Computed properties of SbI3Cl2F6 (P-1)

This crystal was built from SbI3Cl8 (P-1) by replacing 75% of the Cl by F in an ordered pattern.

How was it computed?
We optimised the atoms and lattice with plane-wave PBE+D3(BJ) in GPAW, keeping the symmetry. We then ran r2SCAN+rVV10 (VASP) on the result. For comparison we relaxed it with the machine-learned potential SevenNet-0+D3(BJ).

Computing times, on virtual CPUs of a shared server
Method | k-points | One run
PBE+D3(BJ) (GPAW) | 4×4×3 | 2.6 min on 4 CPUs
r2SCAN+rVV10 (VASP) | 4×4×3 | not given
SevenNet-0+D3(BJ) | n/a | under 1 s on 1 CPU
One run is the wall time to compute the 12-atom cell from scratch, at fixed geometry with those k-points, plus any analysis of its bands, orbitals and charges, which differs between methods.

Spin-orbit coupling is left out of the properties listed below, though the crystal holds I. The formation energy's elemental references include the I2 molecule.

Where are the atoms?
The crystal is triclinic (P-1). Its primitive cell in fractional coordinates:
a, b, c = 6.312, 6.333, 7.7 Å; α, β, γ = 91.26°, 96.22°, 91.92°
Cl 0.74 0.2531 0.5656
Cl 0.26 0.7469 0.4344
F 0.4938 0.7524 0.0515
F 0.5062 0.2476 0.9485
F 0.8255 0.7324 0.5804
F 0.1745 0.2676 0.4196
F 0.8595 0.5156 0.2676
F 0.1405 0.4844 0.7324
Sb 0 0.5 0.5
I 0 0 0
I 0.6436 0.7374 0.8403
I 0.3564 0.2626 0.1597

What is known of its stability?
At 0 K, local-orbital LDA in the program SIESTA finds no imaginary vibration at the zone centre.

What does the calculation predict?
Property | Method and value
Band gap (eV) | PBE+D3(BJ) gives 1.57, r2SCAN+rVV10 gives 1.90
Formation energy (eV/atom) | PBE+D3(BJ) gives −1.390, SevenNet-0+D3(BJ) gives −1.384
Volume per atom (Å³) | PBE+D3(BJ) gives 25.48, SevenNet-0+D3(BJ) gives 24.91
Bulk modulus (GPa) | SevenNet-0+D3(BJ) gives 9

In PBE+D3(BJ) the gap is indirect; the valence edge is mainly I p. Local-orbital LDA in the program SIESTA disagrees on the volume per atom, giving 20.47 Å³.